Relaxed structures: LiZnNbO4

In LiZnNbO4, one Nb atom in 4 was replaced by Zr, Ta or W. All runs used one cell of 28 atoms, in which the atoms and the lattice relaxed.

LiZnNbO4 (P4322), relaxed in PBEsol (VASP):
{"group": "P4_322", "cell": {"a": 6.063, "c": 8.347}, "sites": [["Li", "4a", 0, 0.2185, 0], ["Nb", "4b", 0.2146, 0.5, 0.25], ["O", "8d", 0.0171, 0.2631, 0.253], ["O", "8d", 0.2664, 0.4815, 0.0157], ["Zn", "4c", 0.2581, 0.2581, 0.625]]}

Zr substituting for Nb in LiZnNbO4 (P4322), 1 in 4, relaxed in PBEsol (VASP):
28
Lattice="6.1086 0 0 0 6.0785 -0.0181 0 -0.0249 8.3562" pbc="T T T"
O 1.622 0.086 0.023
Nb 3.074 1.284 0.006
O 4.493 0.063 0.056
O 1.649 2.935 0.125
Zn 4.523 4.475 1.062
O 2.91 1.612 1.968
Li 1.333 -0.006 2.089
O 0.098 1.6 2.101
Nb 1.306 3.033 2.08
O 0.098 4.466 2.059
O 2.91 4.454 2.192
Zn 4.523 1.591 3.098
O 1.649 3.131 4.035
O 1.622 5.98 4.137
O 4.493 6.003 4.104
O 4.454 3.196 4.201
Li 0.012 4.807 4.189
Nb 3.074 4.782 4.154
Zn 1.547 1.539 5.23
O 3.136 4.488 6.101
O 6.063 4.532 6.236
Li 4.834 -0.019 6.267
O 6.063 1.509 6.281
Zr 4.772 3.021 6.258
O 3.136 1.553 6.415
Zn 1.547 4.502 7.286
Li 0.012 1.235 8.327
O 4.454 2.845 8.315

Ta substituting for Nb in LiZnNbO4 (P4322), 1 in 4, relaxed in PBEsol (VASP):
28
Lattice="6.0656 0 0 0 6.0656 -0.0013 0 -0.0018 8.3541" pbc="T T T"
O 4.471 0.103 0.027
Nb 3.033 1.297 0.011
O 1.622 2.921 0.135
Zn 4.503 4.499 1.042
O 2.922 1.613 1.959
Li 1.317 0 2.089
O 0.105 1.595 2.112
Nb 1.299 3.032 2.088
O 0.105 4.47 2.064
O 2.922 4.452 2.217
Zn 4.503 1.566 3.133
O 1.622 3.144 4.041
O 4.471 5.961 4.149
Li 0.004 4.735 4.191
Nb 3.033 4.768 4.164
O 1.6 5.965 4.204
O 4.452 3.147 4.3
Zn 1.551 1.57 5.228
O 3.145 4.441 6.132
O 5.959 1.594 6.245
Li 4.767 -0.001 6.266
Ta 4.732 3.031 6.265
O 5.959 4.469 6.285
O 3.145 1.622 6.398
Zn 1.551 4.493 7.302
O 4.452 2.916 8.23
O 1.6 0.098 8.326
Li 0.004 1.328 8.338

W substituting for Nb in LiZnNbO4 (P4322), 1 in 4, spin-polarized, relaxed in PBEsol (VASP):
28
Lattice="6.0461 0 0 0 6.06 0.0091 0 0.0127 8.387" pbc="T T T"
Nb 3.037 1.331 0.006
O 1.606 2.915 0.138
Zn 4.507 4.555 1.054
O 2.938 1.614 1.964
Li 1.341 0.003 2.097
O 0.117 1.593 2.122
Nb 1.317 3.033 2.101
O 0.117 4.473 2.081
O 2.938 4.452 2.239
Zn 4.507 1.511 3.149
O 1.606 3.151 4.064
Li 0.034 4.709 4.213
Nb 3.037 4.736 4.196
O 4.488 5.923 4.209
O 1.61 5.948 4.256
O 4.416 3.072 4.354
Zn 1.522 1.573 5.225
O 3.109 4.408 6.187
Li 4.731 0.01 6.29
O 5.896 1.65 6.255
W 4.65 3.04 6.295
O 5.896 4.429 6.334
O 3.109 1.671 6.402
Zn 1.522 4.506 7.364
O 4.416 3.007 8.236
O 1.61 0.131 8.334
O 4.488 0.156 8.38
Li 0.034 1.37 8.377
